Relaxed structures: CaMoO4

In CaMoO4, one Ca atom in 8 was replaced by Na or Sc. All runs used one cell of 48 atoms, in which the atoms and the lattice relaxed.

CaMoO4 (I41/a), relaxed in HSE12s:
{"group": "I4_1/a", "origin": 2, "cell": {"a": 5.217, "c": 11.377}, "sites": [["Ca", "4b", 0, 0.25, 0.625], ["Mo", "4a", 0, 0.25, 0.125], ["O", "16f", 0.147, 0.4906, 0.2088]]}

Na substituting for Ca in CaMoO4 (I41/a), 1 in 8, spin-polarized, relaxed in r2SCAN:
{"group": "I-4", "cell": {"a": 7.397, "c": 22.766}, "sites": [["Ca", "2a", 0, 0, 0], ["Ca", "2b", 0, 0, 0.5], ["Ca", "2d", 0, 0.5, 0.75], ["Ca", "8g", 0.2477, 0.7481, 0.1258], ["Mo", "4e", 0, 0, 0.2501], ["Mo", "4f", 0, 0.5, 0.5004], ["Mo", "8g", 0.2482, 0.7486, 0.8757], ["Na", "2c", 0, 0.5, 0.25], ["O", "8g", 0.0445, 0.1909, 0.2943], ["O", "8g", 0.0452, 0.6958, 0.0423], ["O", "8g", 0.0454, 0.6969, 0.5427], ["O", "8g", 0.0467, 0.1982, 0.7922], ["O", "8g", 0.0517, 0.7941, 0.9185], ["O", "8g", 0.0521, 0.2986, 0.6671], ["O", "8g", 0.0539, 0.7953, 0.4179], ["O", "8g", 0.0566, 0.2894, 0.1666]]}

Na substituting for Ca in CaMoO4 (I41/a), 1 in 8, spin-polarized, relaxed in PBEsol:
{"group": "I-4", "cell": {"a": 7.367, "c": 22.627}, "sites": [["Ca", "2a", 0, 0, 0], ["Ca", "2b", 0, 0, 0.5], ["Ca", "2d", 0, 0.5, 0.75], ["Ca", "8g", 0.2478, 0.7482, 0.1258], ["Mo", "4e", 0, 0, 0.2502], ["Mo", "4f", 0, 0.5, 0.5005], ["Mo", "8g", 0.2479, 0.7483, 0.8759], ["Na", "2c", 0, 0.5, 0.25], ["O", "8g", 0.0443, 0.1912, 0.2949], ["O", "8g", 0.0446, 0.6965, 0.0428], ["O", "8g", 0.0448, 0.6979, 0.5432], ["O", "8g", 0.0468, 0.1991, 0.7926], ["O", "8g", 0.0505, 0.7934, 0.9192], ["O", "8g", 0.0515, 0.2989, 0.6672], ["O", "8g", 0.0529, 0.7949, 0.4185], ["O", "8g", 0.056, 0.2883, 0.1668]]}

Sc substituting for Ca in CaMoO4 (I41/a), 1 in 8, spin-polarized, relaxed in r2SCAN:
{"group": "I-4", "cell": {"a": 7.324, "c": 22.549}, "sites": [["Ca", "2a", 0, 0, 0], ["Ca", "2b", 0, 0, 0.5], ["Ca", "2d", 0, 0.5, 0.75], ["Ca", "8g", 0.2492, 0.7504, 0.127], ["Mo", "4e", 0, 0, 0.2505], ["Mo", "4f", 0, 0.5, 0], ["Mo", "8g", 0.2449, 0.7471, 0.3709], ["O", "8g", 0.033, 0.1998, 0.794], ["O", "8g", 0.041, 0.2186, 0.2875], ["O", "8g", 0.0444, 0.3087, 0.1703], ["O", "8g", 0.0482, 0.2801, 0.6708], ["O", "8g", 0.0485, 0.6987, 0.0423], ["O", "8g", 0.0488, 0.6971, 0.5428], ["O", "8g", 0.0522, 0.794, 0.4157], ["O", "8g", 0.0593, 0.796, 0.9146], ["Sc", "2c", 0, 0.5, 0.25]]}

Sc substituting for Ca in CaMoO4 (I41/a), 1 in 8, spin-polarized, relaxed in PBEsol:
{"group": "I-4", "cell": {"a": 7.296, "c": 22.382}, "sites": [["Ca", "2a", 0, 0, 0], ["Ca", "2b", 0, 0, 0.5], ["Ca", "2d", 0, 0.5, 0.75], ["Ca", "8g", 0.2492, 0.7501, 0.1269], ["Mo", "4e", 0, 0, 0.2508], ["Mo", "4f", 0, 0.5, 0.0001], ["Mo", "8g", 0.2449, 0.747, 0.3706], ["O", "8g", 0.0316, 0.1997, 0.7944], ["O", "8g", 0.0403, 0.2188, 0.288], ["O", "8g", 0.0431, 0.309, 0.171], ["O", "8g", 0.0468, 0.2787, 0.6715], ["O", "8g", 0.0481, 0.6999, 0.0427], ["O", "8g", 0.0484, 0.698, 0.5432], ["O", "8g", 0.0513, 0.7935, 0.416], ["O", "8g", 0.0583, 0.7957, 0.9147], ["Sc", "2c", 0, 0.5, 0.25]]}

Sc substituting for Ca in CaMoO4 (I41/a), 1 in 8, spin-polarized, relaxed in HSE06:
{"group": "I-4", "cell": {"a": 7.334, "c": 22.709}, "sites": [["Ca", "2a", 0, 0, 0], ["Ca", "2b", 0, 0, 0.5], ["Ca", "2d", 0, 0.5, 0.75], ["Ca", "8g", 0.2491, 0.7506, 0.1274], ["Mo", "4e", 0, 0, 0.2501], ["Mo", "4f", 0, 0.5, 0], ["Mo", "8g", 0.2443, 0.7471, 0.3705], ["O", "8g", 0.0346, 0.1986, 0.7934], ["O", "8g", 0.0412, 0.2167, 0.2867], ["O", "8g", 0.0464, 0.3102, 0.1701], ["O", "8g", 0.0502, 0.2824, 0.6701], ["O", "8g", 0.0503, 0.6965, 0.0416], ["O", "8g", 0.0507, 0.6948, 0.5422], ["O", "8g", 0.0544, 0.7952, 0.4148], ["O", "8g", 0.0626, 0.7979, 0.9136], ["Sc", "2c", 0, 0.5, 0.25]]}

Sc substituting for Ca in CaMoO4 (I41/a), 1 in 8, spin-polarized, relaxed in HSE12s:
{"group": "I-4", "cell": {"a": 7.304, "c": 22.537}, "sites": [["Ca", "2a", 0, 0, 0], ["Ca", "2b", 0, 0, 0.5], ["Ca", "2d", 0, 0.5, 0.75], ["Ca", "8g", 0.2491, 0.2492, 0.8727], ["Mo", "4e", 0, 0, 0.2503], ["Mo", "4f", 0, 0.5, 0], ["Mo", "8g", 0.2442, 0.747, 0.3703], ["O", "8g", 0.033, 0.1984, 0.7935], ["O", "8g", 0.0402, 0.2167, 0.287], ["O", "8g", 0.046, 0.3096, 0.1702], ["O", "8g", 0.0497, 0.6964, 0.0417], ["O", "8g", 0.0501, 0.6947, 0.5422], ["O", "8g", 0.0502, 0.281, 0.6703], ["O", "8g", 0.0547, 0.7942, 0.4149], ["O", "8g", 0.0631, 0.7968, 0.9136], ["Sc", "2c", 0, 0.5, 0.25]]}
